Relaxed structures: PtSb2

One point defect at a time was put into PtSb2: Sb vacancy; Pt vacancy. The perfect cell has 24 atoms. Its lattice was held, and the atoms relaxed.

A neutral Sb vacancy in PtSb2 (Pa-3), 24-atom cell, relaxed in PBEsol (VASP):
{"group": "R3", "cell": {"a": 9.135, "c": 22.376}, "sites": [["Pt", "3a", 0, 0, 0.0012], ["Pt", "3a", 0, 0, 0.5011], ["Pt", "9b", 0.0032, 0.5036, 0.5002], ["Pt", "9b", 0.006, 0.4998, 0.0005], ["Sb", "3a", 0, 0, 0.1873], ["Sb", "3a", 0, 0, 0.3146], ["Sb", "3a", 0, 0, 0.7969], ["Sb", "9b", 0.0037, 0.2489, 0.9377], ["Sb", "9b", 0.0828, 0.6737, 0.7287], ["Sb", "9b", 0.0856, 0.4157, 0.105], ["Sb", "9b", 0.0862, 0.6671, 0.2317]]}

A neutral Pt vacancy in PtSb2 (Pa-3), 24-atom cell, relaxed in PBEsol (VASP):
{"group": "R-3", "cell": {"a": 9.135, "c": 22.376}, "sites": [["Pt", "3a", 0, 0, 0], ["Pt", "9d", 0, 0.5, 0.5], ["Pt", "9e", 0, 0.5, 0], ["Sb", "6c", 0, 0, 0.1874], ["Sb", "6c", 0, 0, 0.313], ["Sb", "18f", 0.0022, 0.7502, 0.0627], ["Sb", "18f", 0.0071, 0.246, 0.4428]]}
